Relaxed structures: CoCu2Al2

Films of CoCu2Al2 with (110) faces were cut to different thicknesses. Each has the bulk's composition, and bare surfaces. The in-plane lattice was held at the bulk's, and all atoms relaxed.

The (110) surface of CoCu2Al2 (I4mm), 4.2 Å film, spin-polarized, relaxed in r2SCAN:
10
Lattice="4.1727 0 0 -2.0864 7.0151 0 0 0 15.0933" pbc="T T F"
Al 2.086 2.826 6.426
Cu 2.086 5.634 6.405
Cu 0 1.408 6.494
Al 0 6.944 6.463
Co 0 4.233 6.66
Co 2.086 4.233 8.433
Cu 2.086 1.408 8.599
Al 2.086 6.944 8.63
Al 0 2.826 8.667
Cu 0 5.634 8.689

The (110) surface of CoCu2Al2 (I4mm), 4.2 Å film, spin-polarized, relaxed in PBEsol:
10
Lattice="4.1857 0 0 -2.0929 6.896 0 0 0 15.0933" pbc="T T F"
Al 2.093 2.864 6.314
Cu 2.093 5.518 6.328
Al 0 6.757 6.473
Cu 0 1.419 6.577
Co 0 4.131 6.771
Co 2.093 4.131 8.322
Cu 2.093 1.419 8.516
Al 2.093 6.757 8.62
Al 0 2.864 8.779
Cu 0 5.518 8.766

The (110) surface of CoCu2Al2 (I4mm), 6.3 Å film, spin-polarized, relaxed in r2SCAN:
15
Lattice="4.1727 0 0 -2.0864 7.0151 0 0 0 17.1866" pbc="T T F"
Al 0 6.934 6.397
Cu 0 1.411 6.475
Al 2.086 2.874 6.463
Co 0 4.197 6.55
Cu 2.086 5.603 6.558
Cu 2.086 1.412 8.593
Al 0 2.902 8.593
Co 2.086 4.192 8.593
Cu 0 5.615 8.593
Al 2.086 6.977 8.593
Co 0 4.197 10.637
Cu 2.086 5.603 10.629
Cu 0 1.411 10.712
Al 2.086 2.874 10.723
Al 0 6.934 10.79

The (110) surface of CoCu2Al2 (I4mm), 6.3 Å film, spin-polarized, relaxed in PBEsol:
15
Lattice="4.1857 0 0 -2.0929 6.896 0 0 0 17.1866" pbc="T T F"
Al 2.093 2.916 6.438
Al 0 6.761 6.369
Cu 0 1.408 6.515
Cu 2.093 5.497 6.462
Co 0 4.123 6.632
Cu 2.093 1.375 8.593
Al 0 2.869 8.593
Co 2.093 4.109 8.593
Cu 0 5.527 8.593
Al 2.093 6.776 8.593
Co 0 4.123 10.555
Cu 0 1.408 10.672
Al 2.093 2.916 10.749
Cu 2.093 5.497 10.724
Al 0 6.761 10.818

The (110) surface of CoCu2Al2 (I4mm), 8.4 Å film, spin-polarized, relaxed in r2SCAN:
20
Lattice="4.1727 0 0 -2.0864 7.0151 0 0 0 19.2798" pbc="T T F"
Cu 2.086 5.606 6.417
Al 0 6.942 6.416
Cu 0 1.426 6.495
Al 2.086 2.847 6.45
Co 0 4.237 6.581
Co 2.086 4.19 8.515
Al 2.086 6.937 8.513
Cu 2.086 1.396 8.603
Al 0 2.915 8.647
Cu 0 5.594 8.679
Al 2.086 2.915 10.633
Cu 2.086 5.594 10.601
Cu 0 1.396 10.677
Co 0 4.19 10.765
Al 0 6.937 10.766
Co 2.086 4.237 12.699
Cu 2.086 1.426 12.785
Al 0 2.847 12.83
Cu 0 5.606 12.863
Al 2.086 6.942 12.864

The (110) surface of CoCu2Al2 (I4mm), 8.4 Å film, spin-polarized, relaxed in PBEsol:
20
Lattice="4.1857 0 0 -2.0929 6.896 0 0 0 19.2798" pbc="T T F"
Al 2.093 2.927 6.404
Cu 2.093 5.474 6.375
Al 0 6.742 6.379
Cu 0 1.446 6.528
Co 0 4.133 6.697
Cu 2.093 1.369 8.543
Al 2.093 6.777 8.482
Co 2.093 4.101 8.56
Al 0 2.884 8.657
Cu 0 5.523 8.688
Al 2.093 2.884 10.623
Cu 2.093 5.523 10.592
Cu 0 1.369 10.736
Co 0 4.101 10.72
Al 0 6.777 10.798
Co 2.093 4.133 12.583
Cu 2.093 1.446 12.752
Al 0 2.927 12.875
Cu 0 5.474 12.905
Al 2.093 6.742 12.901
